Relaxed structures: Cu3Sn

In Cu3Sn, one Sn atom in 6 was replaced by Sc, Hf or Re. All runs used one cell of 24 atoms, in which the atoms and the lattice relaxed.

Sc substituting for Sn in Cu3Sn (P63/mmc), 1 in 6, relaxed in r2SCAN:
{"group": "R32", "cell": {"a": 9.548, "c": 12.804}, "sites": [["Cu", "9d", 0, 0.8313, 0], ["Cu", "9e", 0, 0.5083, 0.5], ["Cu", "18f", 0.0004, 0.5145, 0.168], ["Cu", "18f", 0.0045, 0.8186, 0.6672], ["Sc", "3b", 0, 0, 0.5], ["Sn", "6c", 0, 0, 0.1722], ["Sn", "9d", 0, 0.3401, 0]]}

Sc substituting for Sn in Cu3Sn (P63/mmc), 1 in 6, relaxed in PBEsol:
{"group": "R32", "cell": {"a": 9.488, "c": 12.759}, "sites": [["Cu", "9d", 0, 0.8304, 0], ["Cu", "9e", 0, 0.5089, 0.5], ["Cu", "18f", 0.001, 0.5139, 0.1678], ["Cu", "18f", 0.0039, 0.8197, 0.667], ["Sc", "3b", 0, 0, 0.5], ["Sn", "6c", 0, 0, 0.1716], ["Sn", "9d", 0, 0.3391, 0]]}

Sc substituting for Sn in Cu3Sn (P63/mmc), 1 in 6, relaxed in r2SCAN+SOC:
{"group": "R32", "cell": {"a": 9.546, "c": 12.803}, "sites": [["Cu", "9d", 0, 0.8316, 0], ["Cu", "9e", 0, 0.508, 0.5], ["Cu", "18f", 0.0003, 0.5145, 0.168], ["Cu", "18f", 0.0048, 0.8186, 0.6671], ["Sc", "3b", 0, 0, 0.5], ["Sn", "6c", 0, 0, 0.1724], ["Sn", "9d", 0, 0.3403, 0]]}

Hf substituting for Sn in Cu3Sn (P63/mmc), 1 in 6, relaxed in r2SCAN:
{"group": "R32", "cell": {"a": 9.551, "c": 12.799}, "sites": [["Cu", "9d", 0, 0.5086, 0], ["Cu", "9e", 0, 0.8275, 0.5], ["Cu", "18f", 0.002, 0.5156, 0.6675], ["Cu", "18f", 0.0034, 0.8211, 0.1672], ["Hf", "3a", 0, 0, 0], ["Sn", "6c", 0, 0, 0.3296], ["Sn", "9e", 0, 0.3386, 0.5]]}

Hf substituting for Sn in Cu3Sn (P63/mmc), 1 in 6, relaxed in PBEsol:
{"group": "R32", "cell": {"a": 9.496, "c": 12.75}, "sites": [["Cu", "9d", 0, 0.509, 0], ["Cu", "9e", 0, 0.827, 0.5], ["Cu", "18f", 0.0023, 0.515, 0.6674], ["Cu", "18f", 0.003, 0.8217, 0.1672], ["Hf", "3a", 0, 0, 0], ["Sn", "6c", 0, 0, 0.3301], ["Sn", "9e", 0, 0.3378, 0.5]]}

Hf substituting for Sn in Cu3Sn (P63/mmc), 1 in 6, relaxed in r2SCAN+SOC:
{"group": "R32", "cell": {"a": 9.543, "c": 12.809}, "sites": [["Cu", "9d", 0, 0.8273, 0], ["Cu", "9e", 0, 0.5083, 0.5], ["Cu", "18f", 0.002, 0.5156, 0.1674], ["Cu", "18f", 0.0034, 0.8215, 0.6671], ["Hf", "3b", 0, 0, 0.5], ["Sn", "6c", 0, 0, 0.1702], ["Sn", "9d", 0, 0.3386, 0]]}

Re substituting for Sn in Cu3Sn (P63/mmc), 1 in 6, relaxed in r2SCAN:
{"group": "R32", "cell": {"a": 9.414, "c": 12.922}, "sites": [["Cu", "9d", 0, 0.5186, 0], ["Cu", "9e", 0, 0.8114, 0.5], ["Cu", "18f", 0.0006, 0.8354, 0.1648], ["Cu", "18f", 0.0118, 0.5139, 0.6643], ["Re", "3a", 0, 0, 0], ["Sn", "6c", 0, 0, 0.3385], ["Sn", "9e", 0, 0.332, 0.5]]}

Re substituting for Sn in Cu3Sn (P63/mmc), 1 in 6, relaxed in PBEsol:
{"group": "R32", "cell": {"a": 9.373, "c": 12.859}, "sites": [["Cu", "9d", 0, 0.8101, 0], ["Cu", "9e", 0, 0.5185, 0.5], ["Cu", "18f", 0, 0.8355, 0.665], ["Cu", "18f", 0.0117, 0.5137, 0.1642], ["Re", "3b", 0, 0, 0.5], ["Sn", "6c", 0, 0, 0.1607], ["Sn", "9d", 0, 0.3313, 0]]}

Re substituting for Sn in Cu3Sn (P63/mmc), 1 in 6, relaxed in r2SCAN+SOC:
{"group": "R32", "cell": {"a": 9.417, "c": 12.913}, "sites": [["Cu", "9d", 0, 0.5184, 0], ["Cu", "9e", 0, 0.8113, 0.5], ["Cu", "18f", 0.0004, 0.8351, 0.165], ["Cu", "18f", 0.0116, 0.5139, 0.6644], ["Re", "3a", 0, 0, 0], ["Sn", "6c", 0, 0, 0.3386], ["Sn", "9e", 0, 0.332, 0.5]]}
